Relaxed structures from a DFT study of Re on C's site in SiC (F-43m)

They can include metastable forms and reference structures, such as a clean host or a free molecule. Learned potentials proposed many of the starting structures, and made any amorphous part.

A periodic cell (C35ReSi36, charge +1, net moment 2 μB), relaxed in DD-RSH-CAM:
72
Lattice="0 -4.3567 8.7134 8.7134 0 4.3567 -4.3567 8.7134 0" pbc="T T T"
C -1.057 3.242 1.069
Si 0.12 2.059 2.055
Si -2.158 4.332 2.18
Si 2.171 4.39 2.19
Si -0.014 6.531 2.199
Si 2.311 -0.128 2.544
C -1.047 1.077 3.244
C 1.11 3.242 3.224
C -1.093 5.431 3.278
C 3.253 5.464 3.284
C 1.074 7.623 3.275
C 1.065 -1.164 3.386
C 3.344 1.123 3.38
Si 3.985 8.583 4.227
Si -2.147 2.187 4.337
Si -0.001 4.319 4.334
Si -0.016 0.008 4.388
Si 4.41 0.006 4.42
Si 2.182 2.219 4.371
Si 6.506 2.208 4.361
Si 4.34 4.372 4.369
Si -2.174 6.481 4.419
Si 2.113 6.485 4.367
C 1.081 1.132 5.428
C -1.089 3.266 5.442
C 3.27 -1.085 5.458
C 5.469 1.105 5.485
C 3.263 3.291 5.465
C -3.293 5.427 5.48
C 1.051 5.413 5.45
C 5.441 5.438 5.469
C 3.158 7.549 5.482
Si -0.017 -2.169 6.544
Si 4.356 -2.167 6.542
Si 2.182 0.071 6.487
Si -0.009 2.193 6.538
Si 4.36 2.202 6.544
Si -2.196 4.348 6.505
Si 2.169 4.365 6.548
Si 6.529 0.005 6.568
Si 4.353 6.53 6.553
C 1.06 -0.973 7.547
C 5.434 -1.08 7.64
C -1.106 1.111 7.628
C 3.268 1.114 7.621
C -3.284 3.271 7.644
C 1.075 3.274 7.631
C 5.453 3.274 7.63
C -1.114 5.451 7.628
C 3.254 5.453 7.639
Si 2.303 -1.82 8.58
Si 6.526 -2.163 8.723
Si -0.021 0.031 8.714
Si 4.397 0.071 8.714
Si -2.202 2.141 8.735
Si 2.166 2.186 8.714
Si 0.014 4.37 8.715
Si 4.346 4.356 8.715
Re 1.636 -3.84 9.239
C 5.403 -3.246 9.788
C 7.602 -1.077 9.821
C 3.332 -0.969 9.824
C 1.072 1.107 9.807
C 5.468 1.139 9.81
C -1.106 3.275 9.816
C 3.247 3.275 9.801
Si 2.109 4.358 10.845
Si 4.345 -2.156 10.898
Si 6.519 0.019 10.903
Si 4.337 2.19 10.889
C 7.5 -3.238 11.909
C 5.423 -1.062 11.989

A periodic cell (C35ReSi36, net moment 1 μB), relaxed in DD-RSH-CAM:
72
Lattice="0 -4.3567 8.7134 8.7134 0 4.3567 -4.3567 8.7134 0" pbc="T T T"
C -1.052 3.236 1.068
Si 0.154 2.015 2.017
Si -2.151 4.328 2.18
Si 2.174 4.386 2.19
Si -0.016 6.534 2.196
Si 2.331 -0.052 2.525
C -1.036 1.074 3.242
C 1.115 3.231 3.219
C -1.089 5.428 3.279
C 3.248 5.465 3.282
C 1.069 7.622 3.277
C 1.091 -1.139 3.376
C 3.37 1.133 3.422
Si 3.95 8.624 4.207
Si -2.142 2.182 4.334
Si 0.002 4.31 4.33
Si -0.004 0.008 4.387
Si 4.416 0.006 4.437
Si 2.189 2.221 4.381
Si 6.5 2.215 4.356
Si 4.338 4.38 4.369
Si -2.17 6.492 4.413
Si 2.111 6.488 4.367
C 1.088 1.13 5.437
C -1.091 3.263 5.44
C 1.049 5.409 5.448
C 3.275 -1.086 5.467
C 5.479 1.109 5.494
C 3.266 3.3 5.472
C -3.294 5.435 5.476
C 5.442 5.438 5.472
C 3.148 7.554 5.47
Si 2.183 0.058 6.504
Si -0.008 2.194 6.539
Si 4.362 2.204 6.548
Si -2.202 4.355 6.507
Si 4.365 6.557 6.545
Si -0.012 -2.172 6.561
Si 4.35 -2.177 6.551
Si 6.535 0.005 6.57
Si 2.17 4.373 6.552
C 5.434 -1.078 7.639
C 1.075 -0.986 7.571
C -1.104 1.112 7.627
C 3.269 1.116 7.621
C -3.299 3.26 7.626
C 1.077 3.277 7.629
C 5.455 3.275 7.633
C -1.107 5.439 7.619
C 3.26 5.467 7.635
Si 6.526 -2.157 8.725
Si 2.263 -1.902 8.651
Si -0.015 0.028 8.714
Si 4.387 0.064 8.715
Si -2.202 2.142 8.737
Si 2.163 2.186 8.711
Si 0.002 4.374 8.714
Si 4.345 4.364 8.714
Re 1.615 -3.925 9.23
C 5.39 -3.24 9.777
C 7.61 -1.074 9.824
C 3.324 -0.965 9.818
C 1.073 1.105 9.81
C 5.464 1.136 9.804
C -1.083 3.266 9.818
C 3.24 3.279 9.794
Si 2.087 4.361 10.833
Si 4.33 -2.154 10.896
Si 6.52 0.024 10.9
Si 4.335 2.195 10.887
C 7.452 -3.228 11.879
C 5.418 -1.052 11.986

A periodic cell (C35ReSi36, charge -1), relaxed in DD-RSH-CAM:
72
Lattice="0 -4.3567 8.7134 8.7134 0 4.3567 -4.3567 8.7134 0" pbc="T T T"
C -1.038 3.223 1.056
Si 0.204 1.97 1.971
Si -2.14 4.319 2.171
Si -0.019 6.532 2.187
Si 2.268 -0.078 2.498
C -1.02 1.063 3.228
C 1.125 3.222 3.199
C -1.084 5.418 3.277
C 3.257 5.463 3.275
C 1.071 7.614 3.269
C 1.089 -1.165 3.409
C 3.349 1.106 3.402
Si -2.124 2.171 4.323
Si 6.508 2.2 4.348
Si 0.012 4.296 4.318
Si 4.026 8.628 4.276
Si -0.003 -0.006 4.391
Si 4.411 -0.001 4.419
Si 2.192 2.211 4.364
Si 4.342 4.374 4.362
Si -2.165 6.48 4.422
Si 2.115 6.486 4.36
C 1.09 1.131 5.424
C -1.08 3.255 5.432
C 1.058 5.397 5.432
C 3.283 -1.09 5.462
C 5.477 1.101 5.484
C 3.268 3.291 5.463
C -3.289 5.421 5.476
C 5.444 5.429 5.469
C 3.133 7.544 5.464
Si 2.19 0.066 6.489
Si -0.007 2.187 6.536
Si 4.368 2.2 6.538
Si -2.197 4.349 6.505
Si 2.173 4.368 6.545
Si 0.006 6.53 6.542
Si 4.373 6.569 6.536
Si 0.002 -2.191 6.581
Si 6.539 -0.005 6.561
C 1.079 -0.955 7.547
C 5.444 -1.082 7.637
C -1.108 1.109 7.626
C 3.277 1.118 7.614
C -3.283 3.247 7.616
C 1.077 3.272 7.627
C 5.464 3.267 7.626
C -1.083 5.449 7.596
C 3.265 5.459 7.628
Si 2.259 -1.875 8.622
Si 6.534 -2.165 8.725
Si -0.012 0.029 8.704
Si 4.398 0.065 8.706
Si -2.21 2.148 8.74
Si 2.167 2.183 8.709
Si 0.005 4.377 8.72
Si 4.352 4.358 8.71
Re 1.692 -3.897 9.183
C 5.405 -3.248 9.783
C 7.614 -1.09 9.833
C 3.334 -0.953 9.802
C 1.078 1.102 9.806
C 5.478 1.131 9.796
C -1.078 3.247 9.816
C 3.248 3.272 9.792
Si 2.105 4.353 10.847
Si 4.312 -2.172 10.88
Si 2.183 0.027 10.893
Si 6.521 0.013 10.899
Si 4.354 2.196 10.887
C 7.477 -3.258 11.908
C 5.413 -1.069 11.98

A periodic cell (C35ReSi36, charge +1, net moment 2 μB), relaxed in HSE06:
72
Lattice="0 -4.3567 8.7134 8.7134 0 4.3567 -4.3567 8.7134 0" pbc="T T T"
Si 0.121 0.123 0.129
C -1.208 3.343 1.062
Re 1.652 1.639 1.65
Si -2.247 4.405 2.184
Si 0.06 6.469 2.189
Si 2.308 -0.377 2.311
Si -0.362 2.309 2.301
C 3.262 1.07 3.25
C 1.089 3.265 3.239
C 1.056 -1.213 3.346
C -1.215 1.068 3.332
C -1.093 5.43 3.273
C 3.272 5.458 3.27
C 1.108 7.614 3.268
Si -0.019 -0.006 4.339
Si 4.361 -0.026 4.346
Si 6.504 2.177 4.339
Si 4.343 4.355 4.347
Si 2.171 2.18 4.37
Si -0.008 4.343 4.353
Si -2.184 6.465 4.416
Si 2.219 6.557 4.363
C 3.269 -1.103 5.434
C 1.07 1.102 5.398
C 5.425 1.084 5.433
C -1.099 3.247 5.434
C 3.266 3.261 5.434
C 1.128 5.436 5.402
C 5.404 5.461 5.438
C -3.284 5.401 5.479
C 3.29 7.664 5.467
Si -0.029 -2.182 6.513
Si 2.179 0.044 6.468
Si 6.501 -0.011 6.53
Si -0.013 2.165 6.525
Si 4.351 2.179 6.526
Si -2.177 4.32 6.538
Si 2.172 4.339 6.524
Si 0.053 6.522 6.474
Si 4.316 6.517 6.537
C 1.064 -1.022 7.505
C -1.009 5.409 7.52
C 5.429 -1.106 7.615
C -1.099 1.064 7.603
C 3.259 1.091 7.604
C 1.084 3.248 7.613
C 5.42 3.271 7.626
C 3.242 5.422 7.62
C -3.252 3.287 7.672
Si 2.31 -2.056 8.354
Si 6.523 -2.192 8.697
Si -0.006 -0.012 8.699
Si 4.346 0.001 8.69
Si -2.181 2.145 8.701
Si 2.184 2.177 8.708
Si 0.008 4.335 8.714
Si 4.333 4.346 8.72
Si 6.459 2.178 8.759
C 5.457 -3.29 9.798
C 3.263 -1.109 9.788
C 7.6 -1.098 9.778
C 1.11 1.053 9.779
C 5.395 1.088 9.834
C -1.008 3.14 9.782
C 3.262 3.262 9.817
Si 4.394 -2.2 10.866
Si 2.194 0.036 10.879
Si 6.516 -0.012 10.875
Si 4.356 2.204 10.928
Si 2.205 4.357 10.915
C 7.65 -3.253 12.018
C 5.422 -1.095 11.966

A periodic cell (C35ReSi36, charge +1, net moment 2 μB), relaxed in DD-RSH-CAM:
72
Lattice="0 -4.3567 8.7134 8.7134 0 4.3567 -4.3567 8.7134 0" pbc="T T T"
Si 0.11 0.118 0.12
C -1.208 3.345 1.059
Re 1.639 1.628 1.639
Si -2.249 4.408 2.181
Si 0.056 6.471 2.181
Si 2.31 -0.374 2.309
Si -0.363 2.314 2.302
C 3.261 1.071 3.247
C 1.086 3.268 3.239
C 1.054 -1.206 3.343
C -1.216 1.07 3.332
C -1.094 5.433 3.269
C 3.269 5.455 3.266
C 1.103 7.614 3.263
Si -0.021 -0.004 4.34
Si 4.362 -0.022 4.343
Si 6.503 2.18 4.338
Si 4.343 4.358 4.346
Si 2.167 2.178 4.368
Si -0.012 4.346 4.351
Si -2.184 6.471 4.411
Si 2.213 6.556 4.356
C 3.269 -1.099 5.431
C 1.068 1.102 5.4
C 5.425 1.086 5.43
C -1.102 3.249 5.435
C 3.263 3.262 5.429
C 1.127 5.438 5.399
C 5.403 5.466 5.436
C -3.283 5.408 5.473
C 3.283 7.66 5.464
Si -0.027 -2.179 6.509
Si 2.178 0.045 6.467
Si 6.501 -0.007 6.529
Si -0.015 2.168 6.524
Si 4.351 2.181 6.523
Si -2.18 4.327 6.532
Si 2.172 4.343 6.522
Si 0.053 6.525 6.471
Si 4.316 6.52 6.537
C 1.064 -1.022 7.506
C -1.01 5.412 7.515
C 5.428 -1.103 7.612
C -1.099 1.067 7.602
C 3.259 1.091 7.603
C 1.083 3.25 7.609
C 5.42 3.273 7.625
C 3.241 5.426 7.619
C -3.252 3.29 7.665
Si 2.31 -2.054 8.355
Si 6.521 -2.188 8.697
Si -0.007 -0.009 8.697
Si 4.349 0.004 8.689
Si -2.182 2.147 8.696
Si 2.18 2.177 8.703
Si 0.008 4.339 8.708
Si 4.333 4.351 8.719
Si 6.458 2.18 8.76
C 5.454 -3.289 9.797
C 3.266 -1.105 9.786
C 7.598 -1.096 9.779
C 1.109 1.053 9.777
C 5.396 1.091 9.838
C -1.01 3.145 9.775
C 3.26 3.262 9.812
Si 4.394 -2.199 10.866
Si 2.19 0.034 10.875
Si 6.517 -0.009 10.879
Si 4.352 2.205 10.925
Si 2.203 4.357 10.911
C 7.647 -3.247 12.011
C 5.421 -1.092 11.966
